Relaxed structures: Sb2Se3

In a sheet of Sb2Se3, every Se atom was replaced by S or Te. Each began in the structure of Sb2Se3, and the atoms and the in-plane lattice relaxed within its symmetry.

A sheet of Sb2Se3, relaxed in LDA (VASP):
10
Lattice="9.5963 0 0 0 3.9476 0 0 0 18.0508" pbc="T T F"
Se 7.984 2.961 5.942
Sb 9.412 0.987 7.121
Se 4.497 0.987 7.292
Sb 6.186 2.961 8.207
Se 1.568 2.961 8.697
Se 8.029 0.987 9.353
Sb 3.41 0.987 9.844
Se 5.099 2.961 10.759
Sb 0.184 2.961 10.93
Se 1.612 0.987 12.109

A sheet of Sb2S3, relaxed in LDA (VASP):
10
Lattice="10.6197 0 0 0 3.7869 0 0 0 18.9445" pbc="T T F"
S 8.575 2.84 7.002
Sb 10.212 0.947 7.759
S 5.78 0.947 7.921
S 1.398 2.84 8.961
Sb 7.018 2.84 9.067
Sb 3.601 0.947 9.877
S 9.222 0.947 9.983
S 4.839 2.84 11.024
Sb 0.408 2.84 11.185
S 2.044 0.947 11.943

A sheet of Sb2Te3, relaxed in LDA (VASP):
10
Lattice="10.2861 0 0 0 4.1984 0 0 0 19.7568" pbc="T T F"
Te 8.422 3.149 6.638
Sb 9.968 1.05 7.939
Te 4.907 1.05 7.965
Sb 6.643 3.149 9.095
Te 1.748 3.149 9.374
Te 8.538 1.05 10.383
Sb 3.643 1.05 10.662
Sb 0.318 3.149 11.817
Te 5.379 3.149 11.791
Te 1.864 1.05 13.118

A sheet of Sb2S3, held on the lattice of Sb2Se3, relaxed in LDA (VASP):
10
Lattice="9.6094 0 0 0 3.9479 0 0 0 18.0508" pbc="T T F"
S 7.922 2.961 6.321
Sb 9.373 0.987 7.256
S 4.954 0.987 7.378
Sb 6.284 2.961 8.402
S 1.416 2.961 8.635
S 8.193 0.987 9.415
Sb 3.326 0.987 9.649
S 4.655 2.961 10.672
Sb 0.237 2.961 10.794
S 1.687 0.987 11.73
